Relaxed structures: WMoTe4

One point defect at a time was put into WMoTe4: Te vacancy (site 4 of 4); H interstitial. The perfect cell has 24 atoms. Its lattice was held, and the atoms relaxed.

A neutral Te vacancy (site 4 of 4) in WMoTe4 (P21/m), 24-atom cell, relaxed in PBE+D3(BJ):
23
Lattice="0 -6.965 0 6.3005 -3.4825 0.0078 -0.9249 3.4825 13.3875" pbc="T T T"
W 1.105 -6.094 0.086
W 1.103 -2.612 0.11
Te 3.6 -6.094 1.417
Te 3.605 -2.612 1.414
Te 0.448 -4.366 2.079
Te 0.448 -0.857 2.079
Te 3.223 -4.318 4.667
Te 3.223 -0.906 4.667
Te -0.005 -2.612 5.284
Mo 3.742 -6.094 6.606
Mo 3.84 -2.612 6.67
Mo 1.593 -4.236 6.852
Mo 1.593 -0.987 6.852
Te 5.417 -7.826 8.081
Te 5.417 -4.362 8.081
Te 2.118 -6.094 8.742
Te 2.267 -2.612 8.843
Te 4.893 -6.094 11.269
Te 4.917 -2.612 11.279
Te 1.746 -4.353 11.947
Te 1.746 -0.87 11.947
W 4.242 -4.355 13.251
W 4.242 -0.869 13.251

A neutral H interstitial in WMoTe4 (P21/m), 24-atom cell, relaxed in PBE+D3(BJ):
25
Lattice="0 -6.965 0 6.3005 -3.4825 0.0078 -0.9249 3.4825 13.3875" pbc="T T T"
W 1.115 -6.022 0.097
W 1.115 -2.543 0.082
Te 3.612 -6.023 1.403
Te 3.604 -2.541 1.408
Te 0.468 -4.276 2.071
Te 0.473 -0.806 2.069
Te 3.217 -4.307 4.596
Te 3.228 -0.766 4.615
Te -0.003 0.933 5.174
Te 0.102 -2.535 5.302
Mo 3.941 -6.042 6.624
Mo 3.861 -2.513 6.57
Mo 1.591 -0.64 6.743
Mo 1.548 -4.433 6.751
H 3.282 -4.33 7.174
Te 5.447 -7.803 8.128
Te 5.498 -4.258 8.14
Te 2.154 -2.514 8.653
Te 2.279 -6.048 8.81
Te 4.909 -6.022 11.28
Te 4.885 -2.541 11.278
Te 1.753 -4.279 11.936
Te 1.755 -0.803 11.938
W 4.248 -4.285 13.256
W 4.25 -0.795 13.256
